Crystal record: MgZnSiO4 (Cmc21)

MgZnSiO4 was built from Mg2SiO4 (Cmc21) by replacing 50% of the Mg by Zn in an ordered pattern.

HSE06: hybrid DFT (our DFT code), gave the structure
r2SCAN: meta-GGA DFT (our DFT code), relaxed for itself
PBEsol+U: plane-wave DFT (Quantum ESPRESSO; U = 6 eV on Zn 3d with atomic projectors), at the HSE06 geometry

Computing times, on virtual CPUs of a shared AMD EPYC server
Method | k-points | One run
HSE06 (our DFT code) | 6×6×2 | 63 s on 2 CPUs
r2SCAN (our DFT code) | 10×10×3 | 2.1 min on 1 CPU
PBEsol+U (Quantum ESPRESSO) | 10×10×3 | not given
OFR2 (VASP) | 10×10×3 | not given
r2SCAN+D4 (our DFT code) | 10×10×3 | 63 s on 1 CPU
LC-ωPBE (our DFT code) | 6×6×2 | 1.8 min on 2 CPUs
One run is the wall time to compute the 14-atom cell from scratch, at fixed geometry with those k-points, plus any analysis of its bands, orbitals and charges, which differs between methods. Semilocal runs correct the energies, forces and stresses of HSE06 (our DFT code) and LC-ωPBE (our DFT code) for a coarse k-mesh, and a single run's time leaves them out.

A machine-learned potential finds that this structure, once disturbed, distorts and gains at least 51 meV per atom. The HSE06 k-mesh is coarse, which can put its gap about 0.05 eV off.

Property | Method and value
Band gap (eV) | HSE06 gives 5.09, r2SCAN gives 3.91, PBEsol+U gives 3.30
Formation energy (eV/atom) | HSE06 gives −2.315, r2SCAN gives −2.446
Volume per atom (Å³) | HSE06 gives 8.81, r2SCAN gives 8.82
Harmonic-mean electron mass (m_e) | r2SCAN gives 0.351
Harmonic-mean hole mass (m_e) | r2SCAN gives 1.42

In HSE06 the gap is indirect. LC-ωPBE typically makes a semiconductor's gap 4.5 eV too wide. The hybrid LC-ωPBE in our DFT code disagrees on the band gap, giving 10.83 eV.

At 0 K, HSE06 finds no imaginary vibration at the zone centre, though PBEsol in our DFT code finds it unstable against strain.

{"space_group": "Cmc21 (No. 36)", "abc_angstrom": [2.76, 9.437, 9.476], "angles": [90, 90, 90], "sites": [["O", "4a", 0, 0.0053, 0.7473], ["O", "4a", 0, 0.2421, 0.6433], ["O", "4a", 0, 0.2945, 0.3582], ["O", "4a", 0, 0.4538, 0.0228], ["Zn", "4a", 0, 0.1067, 0.9955], ["Mg", "4a", 0, 0.6396, 0.3308], ["Si", "4a", 0, 0.3743, 0.1869]]}